InCu3Au4Sn4 (C2/m)

The starting structure is that of CuAuSn (I4/mmm), with 1/4 of the Cu replaced by In in one ordered arrangement.

How was it computed?
r2SCAN: meta-GGA DFT (our DFT code), gave the structure
HSE06: hybrid DFT (our DFT code), at the r2SCAN geometry
PBEsol: plane-wave DFT (our DFT code), relaxed for itself
PET-OMat-S: machine-learned potential, relaxed for itself

Computing times, on virtual CPUs of a shared AMD EPYC server
Method | k-points | One run
r2SCAN (our DFT code) | 8×8×4 | 2.2 min on 2 CPUs
r2SCAN (VASP) | 8×8×4 | not given
PBEsol (our DFT code) | 8×8×4 | 2.6 min on 1 CPU
r2SCAN+SOC (our DFT code) | 8×8×4 | 2.4 min on 6 CPUs
HSE06 (our DFT code) | 8×8×4 | 1.7 min on 16 CPUs
HISS (our DFT code) | 8×8×4 | 94 s on 16 CPUs
PET-OMat-S | n/a | under 1 s on 1 CPU
One run is the wall time to compute the 12-atom cell from scratch, at fixed geometry with those k-points, plus any analysis of its bands, orbitals and charges, which differs between methods.

HSE06 tends to make a metal's bands too wide and its moments too large, so a GGA is often nearer to measurement. The density of states is a broadened average over interpolated bands, and can be 20% or more from the value at the Fermi level itself.

Where are the atoms?
data_InCu3Au4Sn4
_symmetry_space_group_name_H-M 'C2/m'
_symmetry_Int_Tables_number 12
_cell_length_a 13.679
_cell_length_b 4.243
_cell_length_c 8.458
_cell_angle_alpha 90
_cell_angle_beta 107.91
_cell_angle_gamma 90
loop_
_atom_site_label
_atom_site_fract_x
_atom_site_fract_y
_atom_site_fract_z
Cu1 0 0.5 0
Cu2 0.0086 0 0.2609
In1 0 0.5 0.5
Sn1 0.6541 0 0.3048
Sn2 0.3369 0 0.1496
Au1 0.139 0 0.5834
Au2 0.1221 0 0.0539

What is known of its stability?
At 0 K, PBEsol finds no imaginary vibration at the zone centre, though PET-OMat-S finds a vibration that is very soft or unstable.

What does the calculation predict?
Formation energy (eV/atom): r2SCAN gives −0.030, PBEsol gives −0.088, PET-OMat-S gives −0.090
Volume per atom (Å³): r2SCAN gives 19.46, PBEsol gives 19.02, PET-OMat-S gives 19.98
Bulk modulus (GPa): PBEsol gives 93, PET-OMat-S gives 76
Density of states within 0.4 eV of E_F (states/eV per atom): r2SCAN gives 0.33, HSE06 gives 0.29, PBEsol gives 0.35
Shear modulus (GPa): PBEsol gives 23, PET-OMat-S gives 15
Debye temperature from elasticity (K): PBEsol gives 181, PET-OMat-S gives 147

It has no band gap in r2SCAN. It has none in HSE06 or HISS either.